Relaxed structures: SrZn4Ge3

In SrZn4Ge3, every Zn atom was replaced by Li, Ag, Cd or Hg. Each began in the structure of SrZn4Ge3, and the atoms and the lattice relaxed within its symmetry.

SrZn4Ge3 (P4/mmm), relaxed in PBEsol (our DFT code):
{"group": "P4/mmm", "cell": {"a": 4.404, "c": 7.794}, "sites": [["Ge", "1b", 0, 0, 0.5], ["Ge", "2h", 0.5, 0.5, 0.1601], ["Sr", "1a", 0, 0, 0], ["Zn", "4i", 0, 0.5, 0.3245]]}

SrZn4Ge3 (P4/mmm), relaxed in PBEsol+D3(BJ) (VASP):
{"group": "P4/mmm", "cell": {"a": 4.338, "c": 7.705}, "sites": [["Ge", "1b", 0, 0, 0.5], ["Ge", "2h", 0.5, 0.5, 0.1595], ["Sr", "1a", 0, 0, 0], ["Zn", "4i", 0, 0.5, 0.3238]]}

SrZn4Ge3 (P4/mmm), relaxed in MS-PBEl (VASP):
{"group": "P4/mmm", "cell": {"a": 4.435, "c": 7.894}, "sites": [["Ge", "1b", 0, 0, 0.5], ["Ge", "2h", 0.5, 0.5, 0.1602], ["Sr", "1a", 0, 0, 0], ["Zn", "4i", 0, 0.5, 0.3222]]}

SrZn4Ge3 (P4/mmm), relaxed in r2SCAN+D3(BJ) (our DFT code):
{"group": "P4/mmm", "cell": {"a": 4.384, "c": 7.844}, "sites": [["Ge", "1b", 0, 0, 0.5], ["Ge", "2h", 0.5, 0.5, 0.159], ["Sr", "1a", 0, 0, 0], ["Zn", "4i", 0, 0.5, 0.3238]]}

SrZn4Ge3 (P4/mmm), relaxed in HSE06 (our DFT code):
{"group": "P4/mmm", "cell": {"a": 4.425, "c": 8.042}, "sites": [["Ge", "1b", 0, 0, 0.5], ["Ge", "2h", 0.5, 0.5, 0.1564], ["Sr", "1a", 0, 0, 0], ["Zn", "4i", 0, 0.5, 0.3222]]}

SrZn4Ge3 (P4/mmm), relaxed in HSE12s+SOC (our DFT code):
{"group": "P4/mmm", "cell": {"a": 4.428, "c": 8.077}, "sites": [["Ge", "1b", 0, 0, 0.5], ["Ge", "2h", 0.5, 0.5, 0.1556], ["Sr", "1a", 0, 0, 0], ["Zn", "4i", 0, 0.5, 0.3217]]}

SrZn4Ge3 (P4/mmm), relaxed in optB88-vdW (SIESTA):
{"group": "P4/mmm", "cell": {"a": 4.488, "c": 7.978}, "sites": [["Ge", "1b", 0, 0, 0.5], ["Ge", "2h", 0.5, 0.5, 0.1596], ["Sr", "1a", 0, 0, 0], ["Zn", "4i", 0, 0.5, 0.3257]]}

SrLi4Ge3 (P4/mmm), relaxed in r2SCAN (our DFT code):
{"group": "P4/mmm", "cell": {"a": 4.399, "c": 8.68}, "sites": [["Ge", "1b", 0, 0, 0.5], ["Ge", "2h", 0.5, 0.5, 0.1356], ["Li", "4i", 0, 0.5, 0.3297], ["Sr", "1a", 0, 0, 0]]}

SrLi4Ge3 (P4/mmm), relaxed in r2SCAN+D3(BJ) (our DFT code):
{"group": "P4/mmm", "cell": {"a": 4.363, "c": 8.56}, "sites": [["Ge", "1b", 0, 0, 0.5], ["Ge", "2h", 0.5, 0.5, 0.1373], ["Li", "4i", 0, 0.5, 0.33], ["Sr", "1a", 0, 0, 0]]}

SrLi4Ge3 (P4/mmm), relaxed in HSE06 (our DFT code):
{"group": "P4/mmm", "cell": {"a": 4.399, "c": 8.685}, "sites": [["Ge", "1b", 0, 0, 0.5], ["Ge", "2h", 0.5, 0.5, 0.1355], ["Li", "4i", 0, 0.5, 0.329], ["Sr", "1a", 0, 0, 0]]}

SrLi4Ge3 (P4/mmm), relaxed in HSE12s+SOC (our DFT code):
{"group": "P4/mmm", "cell": {"a": 4.412, "c": 8.69}, "sites": [["Ge", "1b", 0, 0, 0.5], ["Ge", "2h", 0.5, 0.5, 0.1351], ["Li", "4i", 0, 0.5, 0.3294], ["Sr", "1a", 0, 0, 0]]}

SrLi4Ge3 (P4/mmm), relaxed in optB88-vdW (SIESTA):
{"group": "P4/mmm", "cell": {"a": 4.399, "c": 8.725}, "sites": [["Ge", "1b", 0, 0, 0.5], ["Ge", "2h", 0.5, 0.5, 0.1391], ["Li", "4i", 0, 0.5, 0.3297], ["Sr", "1a", 0, 0, 0]]}

SrAg4Ge3 (P4/mmm), relaxed in PBEsol (our DFT code):
{"group": "P4/mmm", "cell": {"a": 4.42, "c": 8.228}, "sites": [["Ag", "4i", 0, 0.5, 0.3209], ["Ge", "1b", 0, 0, 0.5], ["Ge", "2h", 0.5, 0.5, 0.149], ["Sr", "1a", 0, 0, 0]]}

SrAg4Ge3 (P4/mmm), relaxed in r2SCAN+D3(BJ) (our DFT code):
{"group": "P4/mmm", "cell": {"a": 4.429, "c": 8.279}, "sites": [["Ag", "4i", 0, 0.5, 0.3212], ["Ge", "1b", 0, 0, 0.5], ["Ge", "2h", 0.5, 0.5, 0.1465], ["Sr", "1a", 0, 0, 0]]}

SrAg4Ge3 (P4/mmm), relaxed in HSE06 (our DFT code):
{"group": "P4/mmm", "cell": {"a": 4.484, "c": 8.335}, "sites": [["Ag", "4i", 0, 0.5, 0.321], ["Ge", "1b", 0, 0, 0.5], ["Ge", "2h", 0.5, 0.5, 0.1463], ["Sr", "1a", 0, 0, 0]]}

SrAg4Ge3 (P4/mmm), relaxed in HSE12s+SOC (our DFT code):
{"group": "P4/mmm", "cell": {"a": 4.489, "c": 8.355}, "sites": [["Ag", "4i", 0, 0.5, 0.3211], ["Ge", "1b", 0, 0, 0.5], ["Ge", "2h", 0.5, 0.5, 0.1455], ["Sr", "1a", 0, 0, 0]]}

SrAg4Ge3 (P4/mmm), relaxed in optB88-vdW (SIESTA):
{"group": "P4/mmm", "cell": {"a": 4.539, "c": 8.414}, "sites": [["Ag", "4i", 0, 0.5, 0.3184], ["Ge", "1b", 0, 0, 0.5], ["Ge", "2h", 0.5, 0.5, 0.1479], ["Sr", "1a", 0, 0, 0]]}

SrCd4Ge3 (P4/mmm), relaxed in PBEsol (our DFT code):
{"group": "P4/mmm", "cell": {"a": 4.629, "c": 8.616}, "sites": [["Cd", "4i", 0, 0.5, 0.3169], ["Ge", "1b", 0, 0, 0.5], ["Ge", "2h", 0.5, 0.5, 0.1432], ["Sr", "1a", 0, 0, 0]]}

SrCd4Ge3 (P4/mmm), relaxed in r2SCAN+D3(BJ) (our DFT code):
{"group": "P4/mmm", "cell": {"a": 4.611, "c": 8.719}, "sites": [["Cd", "4i", 0, 0.5, 0.3162], ["Ge", "1b", 0, 0, 0.5], ["Ge", "2h", 0.5, 0.5, 0.1417], ["Sr", "1a", 0, 0, 0]]}

SrCd4Ge3 (P4/mmm), relaxed in HSE06 (our DFT code):
{"group": "P4/mmm", "cell": {"a": 4.677, "c": 8.743}, "sites": [["Cd", "4i", 0, 0.5, 0.3157], ["Ge", "1b", 0, 0, 0.5], ["Ge", "2h", 0.5, 0.5, 0.1427], ["Sr", "1a", 0, 0, 0]]}

SrCd4Ge3 (P4/mmm), relaxed in HSE12s+SOC (our DFT code):
{"group": "P4/mmm", "cell": {"a": 4.678, "c": 8.752}, "sites": [["Cd", "4i", 0, 0.5, 0.3154], ["Ge", "1b", 0, 0, 0.5], ["Ge", "2h", 0.5, 0.5, 0.1424], ["Sr", "1a", 0, 0, 0]]}

SrCd4Ge3 (P4/mmm), relaxed in optB88-vdW (SIESTA):
{"group": "P4/mmm", "cell": {"a": 4.696, "c": 8.931}, "sites": [["Cd", "4i", 0, 0.5, 0.3173], ["Ge", "1b", 0, 0, 0.5], ["Ge", "2h", 0.5, 0.5, 0.1415], ["Sr", "1a", 0, 0, 0]]}

SrHg4Ge3 (P4/mmm), relaxed in PBEsol (our DFT code):
{"group": "P4/mmm", "cell": {"a": 4.869, "c": 8.002}, "sites": [["Ge", "1b", 0, 0, 0.5], ["Ge", "2h", 0.5, 0.5, 0.1526], ["Hg", "4i", 0, 0.5, 0.3129], ["Sr", "1a", 0, 0, 0]]}

SrHg4Ge3 (P4/mmm), relaxed in PBEsol+D3(BJ) (VASP):
{"group": "P4/mmm", "cell": {"a": 4.801, "c": 7.904}, "sites": [["Ge", "1b", 0, 0, 0.5], ["Ge", "2h", 0.5, 0.5, 0.1524], ["Hg", "4i", 0, 0.5, 0.3121], ["Sr", "1a", 0, 0, 0]]}

SrHg4Ge3 (P4/mmm), relaxed in MS-PBEl (VASP):
{"group": "P4/mmm", "cell": {"a": 4.917, "c": 8.056}, "sites": [["Ge", "1b", 0, 0, 0.5], ["Ge", "2h", 0.5, 0.5, 0.1543], ["Hg", "4i", 0, 0.5, 0.3133], ["Sr", "1a", 0, 0, 0]]}

SrHg4Ge3 (P4/mmm), relaxed in r2SCAN+D3(BJ) (our DFT code):
{"group": "P4/mmm", "cell": {"a": 4.88, "c": 8.033}, "sites": [["Ge", "1b", 0, 0, 0.5], ["Ge", "2h", 0.5, 0.5, 0.1505], ["Hg", "4i", 0, 0.5, 0.313], ["Sr", "1a", 0, 0, 0]]}

SrHg4Ge3 (P4/mmm), relaxed in HSE06 (our DFT code):
{"group": "P4/mmm", "cell": {"a": 4.905, "c": 8.176}, "sites": [["Ge", "1b", 0, 0, 0.5], ["Ge", "2h", 0.5, 0.5, 0.1498], ["Hg", "4i", 0, 0.5, 0.3148], ["Sr", "1a", 0, 0, 0]]}

SrHg4Ge3 (P4/mmm), relaxed in HSE12s+SOC (our DFT code):
{"group": "P4/mmm", "cell": {"a": 4.899, "c": 8.093}, "sites": [["Ge", "1b", 0, 0, 0.5], ["Ge", "2h", 0.5, 0.5, 0.1517], ["Hg", "4i", 0, 0.5, 0.3143], ["Sr", "1a", 0, 0, 0]]}

SrHg4Ge3 (P4/mmm), relaxed in optB88-vdW (SIESTA):
{"group": "P4/mmm", "cell": {"a": 4.944, "c": 8.153}, "sites": [["Ge", "1b", 0, 0, 0.5], ["Ge", "2h", 0.5, 0.5, 0.1518], ["Hg", "4i", 0, 0.5, 0.3123], ["Sr", "1a", 0, 0, 0]]}

SrAg4Ge3 (P4/mmm), held on the lattice of SrZn4Ge3, relaxed in r2SCAN (our DFT code):
{"group": "P4/mmm", "cell": {"a": 4.416, "c": 7.894}, "sites": [["Ag", "4i", 0, 0.5, 0.3196], ["Ge", "1b", 0, 0, 0.5], ["Ge", "2h", 0.5, 0.5, 0.1498], ["Sr", "1a", 0, 0, 0]]}

SrAg4Ge3 (P4/mmm), held on the lattice of SrZn4Ge3, relaxed in PBEsol (our DFT code):
{"group": "P4/mmm", "cell": {"a": 4.404, "c": 7.794}, "sites": [["Ag", "4i", 0, 0.5, 0.319], ["Ge", "1b", 0, 0, 0.5], ["Ge", "2h", 0.5, 0.5, 0.1521], ["Sr", "1a", 0, 0, 0]]}

SrAg4Ge3 (P4/mmm), held on the lattice of SrZn4Ge3, relaxed in r2SCAN+D3(BJ) (our DFT code):
{"group": "P4/mmm", "cell": {"a": 4.384, "c": 7.844}, "sites": [["Ag", "4i", 0, 0.5, 0.3195], ["Ge", "1b", 0, 0, 0.5], ["Ge", "2h", 0.5, 0.5, 0.1496], ["Sr", "1a", 0, 0, 0]]}

SrAg4Ge3 (P4/mmm), held on the lattice of SrZn4Ge3, relaxed in HSE06 (our DFT code):
{"group": "P4/mmm", "cell": {"a": 4.425, "c": 8.042}, "sites": [["Ag", "4i", 0, 0.5, 0.3202], ["Ge", "1b", 0, 0, 0.5], ["Ge", "2h", 0.5, 0.5, 0.1481], ["Sr", "1a", 0, 0, 0]]}

SrAg4Ge3 (P4/mmm), held on the lattice of SrZn4Ge3, relaxed in HSE12s+SOC (our DFT code):
{"group": "P4/mmm", "cell": {"a": 4.428, "c": 8.077}, "sites": [["Ag", "4i", 0, 0.5, 0.3204], ["Ge", "1b", 0, 0, 0.5], ["Ge", "2h", 0.5, 0.5, 0.1472], ["Sr", "1a", 0, 0, 0]]}

SrAg4Ge3 (P4/mmm), held on the lattice of SrZn4Ge3, relaxed in optB88-vdW (SIESTA):
{"group": "P4/mmm", "cell": {"a": 4.488, "c": 7.979}, "sites": [["Ag", "4i", 0, 0.5, 0.3176], ["Ge", "1b", 0, 0, 0.5], ["Ge", "2h", 0.5, 0.5, 0.1509], ["Sr", "1a", 0, 0, 0]]}
